Crystal record: ZnCdCu2F8 (I422)

This crystal was derived from CdCuF4 (I4/mcm) by replacing 50% of the Cd by Zn in an ordered pattern.

How was it computed?
We optimised the atoms and lattice with plane-wave PBE in our DFT code, keeping the symmetry. We then ran the hybrid HSE06 (our DFT code) on the result. For comparison we relaxed it with local-orbital PBEsol+U (SIESTA; U = 5 eV on Cu 3d).

Computing times, on virtual CPUs of a shared Intel Xeon (Granite Rapids) server
Method | k-points | One run
PBE (our DFT code) | 6×6×6 | 3.1 min on 1 CPU
PBEsol+U (SIESTA) | 6×6×6 | not given
r2SCAN (our DFT code) | 6×6×6 | 2.3 min on 6 CPUs
HSE06 (our DFT code) | 4×4×4 | 1.8 min on 6 CPUs
One run is the wall time to compute the 12-atom cell from scratch, at fixed geometry with those k-points, plus any analysis of its bands, orbitals and charges, which differs between methods.

A machine-learned potential finds that this structure, once disturbed, distorts and gains at least 13 meV per atom. Bulk ZnCdCu2F8 was computed with parallel spins. At its relaxed geometry under PBE, the lower of two antiparallel starts ends within 15 meV per magnetic atom, so the true order is left open.

What does the calculation predict?
Property | Method and value
Band gap (eV) | PBE gives 1.09, HSE06 gives 5.03, PBEsol+U gives 2.77
Formation energy (eV/atom) | PBE gives −1.825
Spin moment per atom (μB) | PBE gives 0.17, HSE06 gives 0.17, PBEsol+U gives 0.17
Volume per atom (Å³) | PBE gives 12.02, PBEsol+U gives 11.37

In PBE the valence edge is mainly F p and Cu d; the conduction edge is mainly Cu d and F p. In Quantum ESPRESSO, PBE gives a band gap of 0.88 eV.

What is known of its stability?
At 0 K, PBE finds it unstable, with imaginary vibration at the zone centre (down to 56i cm⁻¹).

Where are the atoms?
data_ZnCdCu2F8
_symmetry_space_group_name_H-M 'I422'
_symmetry_Int_Tables_number 97
_cell_length_a 5.314
_cell_length_b 5.314
_cell_length_c 10.217
_cell_angle_alpha 90
_cell_angle_beta 90
_cell_angle_gamma 90
loop_
_atom_site_label
_atom_site_fract_x
_atom_site_fract_y
_atom_site_fract_z
F1 0.3063 0.1736 0.119
Cu1 0 0.5 0.25
Zn1 0 0 0
Cd1 0 0 0.5